Al5N2As3 (Imm2)

This crystal was built from Ga5N2As3 (Imm2; itself made from GaAs by substitution) by replacing Ga by Al.

Our DFT code relaxed the cell in r2SCAN, with our DFT code's soft PAW datasets, plane waves to 500 eV, Gaussian smearing of 0.1 eV. A copy was also relaxed with PBEsol (our DFT code) and the machine-learned potential MACE-MPA-0.

Computing times, on virtual CPUs of a shared AMD EPYC server
Method | k-points | One run
r2SCAN (our DFT code) | 8×8×8 | 1.7 min on 1 CPU
r2SCAN (VASP) | 8×8×8 | not given
PBEsol (our DFT code) | 8×8×8 | 53 s on 1 CPU
LAK (VASP) | 8×8×8 | not given
TASK (VASP) | 8×8×8 | not given
HSE06 (our DFT code) | 8×8×8 | 2.2 min on 8 CPUs
MACE-MPA-0 | n/a | under 1 s on 1 CPU
One run is the wall time to compute the 10-atom cell from scratch, at fixed geometry with those k-points, plus any analysis of its bands, orbitals and charges, which differs between methods.

The density of states is a broadened average over interpolated bands, and can be 20% or more from the value at the Fermi level itself.

The crystal is orthorhombic (Imm2). Its primitive cell in extended XYZ format, in Å:
10
Lattice="-3.6254 0 0 0 0 -5.0893 1.8127 -9.1256 -2.5446" pbc="T T T"
N 0 -1.666 -3.811
N -1.813 -7.46 -6.356
Al 0 0 -4.793
Al -1.813 -5.888 -2.348
Al -1.813 -1.799 -2.862
Al 0 -7.327 -5.407
Al 0 -3.237 -4.892
As -1.813 -3.649 -1.31
As -1.813 0 -1.264
As 0 -5.476 -3.855

Property | r2SCAN | PBEsol | MACE-MPA-0
Formation energy (eV/atom) | −0.749 | −0.610 | −0.660
Volume per atom (Å³) | 16.84 | 16.77 | 17.02
Bulk modulus (GPa) | n/a | 103 | 99
Density of states at E_F (states/eV per atom) | 0.04 | 0.06 | n/a
Shear modulus (GPa) | n/a | 54 | 41
Debye temperature from elasticity (K) | n/a | 485 | 426
Highest phonon at Γ (cm⁻¹) | n/a | 681 | 589

It has no band gap in r2SCAN. It has none in HSE06 either.

At 0 K, PBEsol finds no imaginary vibration at the zone centre.